Tetragonal Ni3P2 from first principles

This crystal was derived from Rh3P2 (P-4m2) by replacing Rh by Ni.

The geometry is from r2SCAN (our DFT code, 500 eV cutoff) under symmetry constraints. Single-point runs followed with the hybrid HSEsol+SOC (our DFT code). Values from the hybrid HSE06 (our DFT code) and PBEsol (our DFT code) follow a separate relaxation.

Computing times, on virtual CPUs of a shared AMD EPYC server
Method | k-points | One run
r2SCAN (our DFT code) | 12×12×6 | 45 s on 1 CPU
r2SCAN (VASP) | 12×12×6 | not given
PBEsol (our DFT code) | 12×12×6 | 32 s on 1 CPU
MS0 (VASP) | 12×12×6 | not given
r2SCAN+rVV10 (our DFT code) | 12×12×6 | 31 s on 1 CPU
HSEsol+SOC (our DFT code) | 10×10×5 | 3.7 min on 12 CPUs
HSE06 (our DFT code) | 10×10×5 | 47 s on 4 CPUs
RPA@r2SCAN (VASP) | n/a | not given
PBEsol+DMFT (w2dynamics) | 16×16×10 | not given
One run is the wall time to compute the 5-atom cell from scratch, at fixed geometry with those k-points, plus any analysis of its bands, orbitals and charges, which differs between methods. The RPA's time for a cell covers about twenty starts of its program, on the primitive cell and several k-meshes, which count as one run. DMFT's k-points and times are for primitive cells, which can have fewer atoms, and one run covers its bands and all the iterations of its loop.

The properties listed below are for a state with no moment on Ni. The formation energy's elemental references include orthorhombic P. HSE06 tends to make a metal's bands too wide and its moments too large, so a GGA is often nearer to measurement. HSEsol+SOC tends to make a metal's bands too wide and its moments too large, so a GGA is often nearer to measurement. HSEsol is HSE06's screened hybrid on PBEsol in place of PBE. The density of states is a broadened average over interpolated bands, and can be 20% or more from the value at the Fermi level itself.

data_Ni3P2
_symmetry_space_group_name_H-M 'P-4m2'
_symmetry_Int_Tables_number 115
_cell_length_a 3.227
_cell_length_b 3.227
_cell_length_c 5.784
_cell_angle_alpha 90
_cell_angle_beta 90
_cell_angle_gamma 90
loop_
_atom_site_label
_atom_site_fract_x
_atom_site_fract_y
_atom_site_fract_z
P1 0.5 0 0.2557
Ni1 0 0 0
Ni2 0 0.5 0.3639

Property | r2SCAN | HSE06 | PBEsol | HSEsol+SOC
Formation energy (eV/atom) | −0.403 | −0.408 | −0.460 | n/a
Volume per atom (Å³) | 12.04 | 11.86 | 11.86 | n/a
Bulk modulus (GPa) | n/a | n/a | 190 | n/a
Density of states at E_F (states/eV per atom) | 0.71 | 0.41 | 0.72 | 0.43
Highest phonon at Γ (cm⁻¹) | n/a | 419 | 420 | n/a

It has no band gap in r2SCAN, and the states at the Fermi level are mainly Ni d. It has none in HSEsol+SOC or HSE06 either. Dynamical mean-field theory (PBEsol+DMFT in w2dynamics; U = 8.5 eV and J = 0.93 eV on Ni d; a static U of 2 eV on P p) describes the paramagnet at 600 K. Such results depend on U and J, and some true Mott insulators stay metals. The paramagnet is a Fermi liquid. It has a mass enhancement of 1.2 and no large unscreened d moment.

At 0 K, PBEsol finds no imaginary vibration at the zone centre, though HSE06 finds it unstable against strain. The RPA's numerical error is about 5 meV per atom in a crystal with a clear gap and 15 in one without, or at times three times that, so it doesn't resolve smaller differences. Its formation energies count from magnetic elements whose own energies can be 0.1 to 0.2 eV per atom off. In RPA@r2SCAN (VASP), at the r2SCAN geometry, this crystal's formation energy from the elements is −0.296 eV/atom.